Orthorhombic Ta2NbTiS8 from first principles

Ta2NbTiS8 was modelled from Ta2WVS8 (Pmm2; itself made from WS2 by substitution) by replacing W by Nb, then replacing V by Ti. Under r2SCAN+D3(BJ), the cell relaxed in another spin state than its last run found. The relaxed state has a net moment of 1.2 μB per cell, against 2.6, and lies 0.030 eV per cell higher. The last r2SCAN+D3(BJ) run on this cell left a force of 0.07 eV/Å, so it isn't at rest in the electronic state that this run found.

Our DFT code relaxed the cell in r2SCAN+D3(BJ), with our DFT code's soft PAW datasets, plane waves to 500 eV, Gaussian smearing of 0.1 eV. That geometry also served for the hybrid HSE03 (VASP).

Computing times, on virtual CPUs of a shared AMD EPYC server
Method | k-points | One run
r2SCAN+D3(BJ) (our DFT code) | 9×3×5 | 2.5 min on 2 CPUs
r2SCAN+SOC (VASP) | 9×3×5 | not given
r2SCAN+rVV10 (our DFT code) | 9×3×5 | 94 s on 2 CPUs
TM (VASP) | 9×3×5 | not given
HSE03 (VASP) | 5×2×3 | not given
HSE06+D3(BJ) (our DFT code) | 9×3×5 | 3.2 min on 8 CPUs
One run is the wall time to compute the 12-atom cell from scratch, at fixed geometry with those k-points, plus any analysis of its bands, orbitals and charges, which differs between methods.

r2SCAN+D3(BJ) tends to overstate a metal's moments. The formation energy's elemental references include the S8 molecule. HSE03 is the screened hybrid HSE with about the range that was first printed for it, which is shorter than HSE06's. The spins were started parallel, and another order may lie lower.

Formation energy (eV/atom): r2SCAN+D3(BJ) gives −1.319
Spin moment per atom (μB): r2SCAN+D3(BJ) gives 0.22, HSE03 gives 0.11
Volume per atom (Å³): r2SCAN+D3(BJ) gives 19.60

It has no band gap in r2SCAN+D3(BJ), and the states at the Fermi level are mainly Ta d, Nb d and S p.

At 0 K, r2SCAN+D3(BJ) finds no imaginary vibration at the zone centre.

The crystal is orthorhombic (Pmm2). Its primitive cell in JSON:
{"lattice_angstrom": [[3.3191, 0.0, 0.0], [0.0, 12.2585, 0.0], [0.0, 0.0, 5.7799]], "species": ["S", "S", "S", "S", "S", "S", "S", "S", "Ti", "Ta", "Ta", "Nb"], "fractional": [[0.5, 0.3762, 0.8354], [0.5, 0.8734, 0.1687], [0.5, 0.6238, 0.8354], [0.5, 0.1266, 0.1687], [0.0, 0.3745, 0.3308], [0.0, 0.873, 0.6645], [0.0, 0.6255, 0.3308], [0.0, 0.127, 0.6645], [0.5, 0.5, 0.1756], [0.0, 0.0, 0.3348], [0.0, 0.5, 0.6576], [0.5, 0.0, 0.8332]]}